Relaxed structures: YScIrNi

One point defect at a time was put into YScIrNi: Ir-on-Ni antisite; Ir-on-Y antisite; Ni-on-Ir antisite. The perfect cell has 32 atoms. Its lattice was held, and the atoms relaxed.

YScIrNi (F-43m), relaxed in PBEsol:
{"group": "F-43m", "cell": {"a": 6.535}, "sites": [["Ir", "4c", 0.25, 0.25, 0.25], ["Ni", "4d", 0.25, 0.25, 0.75], ["Sc", "4b", 0, 0, 0.5], ["Y", "4a", 0, 0, 0]]}

YScIrNi (F-43m), relaxed in r2SCAN+rVV10:
{"group": "F-43m", "cell": {"a": 6.568}, "sites": [["Ir", "4c", 0.25, 0.25, 0.25], ["Ni", "4d", 0.25, 0.25, 0.75], ["Sc", "4b", 0, 0, 0.5], ["Y", "4a", 0, 0, 0]]}

A neutral Ir-on-Ni antisite in YScIrNi (F-43m), 32-atom cell, relaxed in r2SCAN:
{"group": "F-43m", "cell": {"a": 13.184}, "sites": [["Ir", "4a", 0, 0, 0], ["Ir", "4b", 0, 0, 0.5], ["Ir", "4d", 0.25, 0.25, 0.75], ["Ir", "24g", 0.0006, 0.25, 0.25], ["Ni", "4c", 0.25, 0.25, 0.25], ["Ni", "24f", 0, 0, 0.2495], ["Sc", "16e", 0.1256, 0.1256, 0.8744], ["Sc", "16e", 0.1258, 0.1258, 0.3742], ["Y", "16e", 0.1239, 0.1239, 0.6239], ["Y", "16e", 0.1249, 0.1249, 0.1249]]}

A neutral Ir-on-Ni antisite in YScIrNi (F-43m), 32-atom cell, relaxed in PBEsol:
{"group": "F-43m", "cell": {"a": 13.071}, "sites": [["Ir", "4a", 0, 0, 0], ["Ir", "4b", 0, 0, 0.5], ["Ir", "4d", 0.25, 0.25, 0.75], ["Ir", "24g", 0.0003, 0.25, 0.25], ["Ni", "4c", 0.25, 0.25, 0.25], ["Ni", "24f", 0, 0, 0.2495], ["Sc", "16e", 0.1254, 0.1254, 0.8746], ["Sc", "16e", 0.1258, 0.1258, 0.3742], ["Y", "16e", 0.1239, 0.1239, 0.6239], ["Y", "16e", 0.1249, 0.1249, 0.1249]]}

A neutral Ir-on-Ni antisite in YScIrNi (F-43m), 32-atom cell, relaxed in r2SCAN+rVV10:
{"group": "F-43m", "cell": {"a": 13.135}, "sites": [["Ir", "4a", 0, 0, 0], ["Ir", "4b", 0, 0, 0.5], ["Ir", "4d", 0.25, 0.25, 0.75], ["Ir", "24g", 0.0005, 0.25, 0.25], ["Ni", "4c", 0.25, 0.25, 0.25], ["Ni", "24f", 0, 0, 0.2495], ["Sc", "16e", 0.1255, 0.1255, 0.8745], ["Sc", "16e", 0.1258, 0.1258, 0.3742], ["Y", "16e", 0.1238, 0.1238, 0.6238], ["Y", "16e", 0.1249, 0.1249, 0.1249]]}

A neutral Ir-on-Y antisite in YScIrNi (F-43m), 32-atom cell, relaxed in r2SCAN:
{"group": "F-43m", "cell": {"a": 13.184}, "sites": [["Ir", "4a", 0, 0, 0], ["Ir", "16e", 0.1226, 0.1226, 0.8774], ["Ir", "16e", 0.125, 0.125, 0.375], ["Ni", "16e", 0.113, 0.113, 0.113], ["Ni", "16e", 0.1254, 0.1254, 0.6254], ["Sc", "4c", 0.25, 0.25, 0.25], ["Sc", "4d", 0.25, 0.25, 0.75], ["Sc", "24f", 0, 0, 0.2408], ["Y", "4b", 0, 0, 0.5], ["Y", "24g", 0.0001, 0.25, 0.25]]}

A neutral Ir-on-Y antisite in YScIrNi (F-43m), 32-atom cell, relaxed in PBEsol:
{"group": "F-43m", "cell": {"a": 13.071}, "sites": [["Ir", "4a", 0, 0, 0], ["Ir", "16e", 0.1227, 0.1227, 0.8773], ["Ir", "16e", 0.1251, 0.1251, 0.3749], ["Ni", "16e", 0.115, 0.115, 0.115], ["Ni", "16e", 0.1254, 0.1254, 0.6254], ["Sc", "4c", 0.25, 0.25, 0.25], ["Sc", "4d", 0.25, 0.25, 0.75], ["Sc", "24f", 0, 0, 0.2407], ["Y", "4b", 0, 0, 0.5], ["Y", "24g", 0.0002, 0.25, 0.75]]}

A neutral Ir-on-Y antisite in YScIrNi (F-43m), 32-atom cell, relaxed in r2SCAN+rVV10:
{"group": "F-43m", "cell": {"a": 13.135}, "sites": [["Ir", "4a", 0, 0, 0], ["Ir", "16e", 0.1226, 0.1226, 0.8774], ["Ir", "16e", 0.125, 0.125, 0.375], ["Ni", "16e", 0.1138, 0.1138, 0.1138], ["Ni", "16e", 0.1254, 0.1254, 0.6254], ["Sc", "4c", 0.25, 0.25, 0.25], ["Sc", "4d", 0.25, 0.25, 0.75], ["Sc", "24f", 0, 0, 0.2408], ["Y", "4b", 0, 0, 0.5], ["Y", "24g", 0, 0.25, 0.25]]}

A neutral Ni-on-Ir antisite in YScIrNi (F-43m), 32-atom cell, relaxed in r2SCAN:
{"group": "F-43m", "cell": {"a": 13.184}, "sites": [["Ir", "4b", 0, 0, 0.5], ["Ir", "24g", 0.0004, 0.25, 0.25], ["Ni", "4a", 0, 0, 0], ["Ni", "4c", 0.25, 0.25, 0.25], ["Ni", "4d", 0.25, 0.25, 0.75], ["Ni", "24f", 0, 0, 0.251], ["Sc", "16e", 0.1257, 0.1257, 0.3743], ["Sc", "16e", 0.126, 0.126, 0.874], ["Y", "16e", 0.1231, 0.1231, 0.1231], ["Y", "16e", 0.1246, 0.1246, 0.6246]]}

A neutral Ni-on-Ir antisite in YScIrNi (F-43m), 32-atom cell, relaxed in PBEsol:
{"group": "F-43m", "cell": {"a": 13.071}, "sites": [["Ir", "4b", 0, 0, 0.5], ["Ir", "24g", 0.0004, 0.25, 0.25], ["Ni", "4a", 0, 0, 0], ["Ni", "4c", 0.25, 0.25, 0.25], ["Ni", "4d", 0.25, 0.25, 0.75], ["Ni", "24f", 0, 0, 0.2513], ["Sc", "16e", 0.1257, 0.1257, 0.3743], ["Sc", "16e", 0.1259, 0.1259, 0.8741], ["Y", "16e", 0.1231, 0.1231, 0.1231], ["Y", "16e", 0.1247, 0.1247, 0.6247]]}

A neutral Ni-on-Ir antisite in YScIrNi (F-43m), 32-atom cell, relaxed in r2SCAN+rVV10:
{"group": "F-43m", "cell": {"a": 13.135}, "sites": [["Ir", "4b", 0, 0, 0.5], ["Ir", "24g", 0.0004, 0.25, 0.25], ["Ni", "4a", 0, 0, 0], ["Ni", "4c", 0.25, 0.25, 0.25], ["Ni", "4d", 0.25, 0.25, 0.75], ["Ni", "24f", 0, 0, 0.2512], ["Sc", "16e", 0.1257, 0.1257, 0.3743], ["Sc", "16e", 0.1259, 0.1259, 0.8741], ["Y", "16e", 0.123, 0.123, 0.123], ["Y", "16e", 0.1246, 0.1246, 0.6246]]}
